Relaxed structures: HgZn4S5

In HgZn4S5, a fraction x of the S atoms was replaced by Te. Every composition used one cell of 10 atoms with 5 of these sites, and the atoms and the lattice relaxed.

HgZn4S5 (I-4), relaxed in PBEsol:
{"group": "I-4", "cell": {"a": 8.614, "c": 5.463}, "sites": [["Hg", "2a", 0, 0, 0], ["S", "2d", 0, 0.5, 0.75], ["S", "8g", 0.1079, 0.7879, 0.2703], ["Zn", "8g", 0.0991, 0.3044, 0.4999]]}

HgZn4TeS4 (P1), relaxed in r2SCAN:
10
Lattice="4.4343 -4.4029 -2.804 -4.4322 4.4253 -2.8361 4.4715 4.4421 2.8007" pbc="T T T"
S 1.892 1.033 -4.14
Zn 2.852 -0.753 -2.964
Zn 0.877 2.709 -2.832
Hg 4.4 4.517 -2.688
S -0.89 1.882 -1.523
S 4.471 -0.011 -1.418
S 2.509 3.477 -1.308
Zn 3.432 1.686 -0.138
Zn 1.845 5.22 0.133
Te 5.434 2.588 1.268

HgZn4Te3S2 (P1), relaxed in r2SCAN:
10
Lattice="4.6843 -4.7059 -2.9677 -4.6839 4.6902 -2.9423 4.6351 4.6569 2.967" pbc="T T T"
Te 2.004 0.941 -4.315
Zn 0.849 2.974 -3.107
Zn 2.819 -0.971 -2.674
Te -1.071 2.02 -1.568
S 4.636 0.018 -1.48
Te 2.691 3.653 -1.359
Zn 3.952 1.743 0.004
Zn 1.593 5.634 0.008
S 5.66 2.609 1.391
Hg 4.703 4.571 2.817

HgZn4Te4S (I-4), relaxed in PBEsol:
{"group": "I-4", "cell": {"a": 9.477, "c": 6.007}, "sites": [["Hg", "2a", 0, 0, 0], ["S", "2d", 0, 0.5, 0.75], ["Te", "8g", 0.1079, 0.7847, 0.2666], ["Zn", "8g", 0.0917, 0.3184, 0.5253]]}
